Relaxed structures: TaRh2Ga

Films of TaRh2Ga with (110) faces were cut to different thicknesses. Each has the bulk's composition, and bare surfaces. The in-plane lattice was held at the bulk's, and all atoms relaxed.

The (110) surface of TaRh2Ga (P4/mmm), 4.1 Å film, relaxed in r2SCAN:
8
Lattice="6.9942 0 0 0 4.0764 0 0 0 15.0287" pbc="T T F"
Ta 0 0 6.408
Ga 3.497 0 6.529
Rh 1.597 2.038 6.573
Rh 5.397 2.038 6.573
Rh 1.597 0 8.455
Rh 5.397 0 8.455
Ga 3.497 2.038 8.499
Ta 0 2.038 8.62

The (110) surface of TaRh2Ga (P4/mmm), 6.1 Å film, relaxed in r2SCAN:
12
Lattice="6.9942 0 0 0 4.0764 0 0 0 17.0575" pbc="T T F"
Ga 3.497 0 6.226
Rh 1.908 2.038 6.565
Rh 5.087 2.038 6.565
Ta 0 0 6.662
Rh 1.891 0 8.529
Rh 5.103 0 8.529
Ta 0 2.038 8.529
Ga 3.497 2.038 8.529
Ta 0 0 10.396
Rh 1.908 2.038 10.493
Rh 5.087 2.038 10.493
Ga 3.497 0 10.831

The (110) surface of TaRh2Ga (P4/mmm), 8.1 Å film, relaxed in r2SCAN:
16
Lattice="6.9942 0 0 0 4.0764 0 0 0 19.0862" pbc="T T F"
Ga 3.497 0 6.24
Rh 1.811 2.038 6.542
Rh 5.183 2.038 6.542
Ta 0 0 6.669
Ga 3.497 2.038 8.443
Rh 1.917 0 8.51
Rh 5.077 0 8.51
Ta 0 2.038 8.59
Ta 0 0 10.496
Ga 3.497 0 10.643
Rh 1.917 2.038 10.577
Rh 5.077 2.038 10.577
Ta 0 2.038 12.417
Rh 1.811 0 12.545
Rh 5.183 0 12.545
Ga 3.497 2.038 12.847
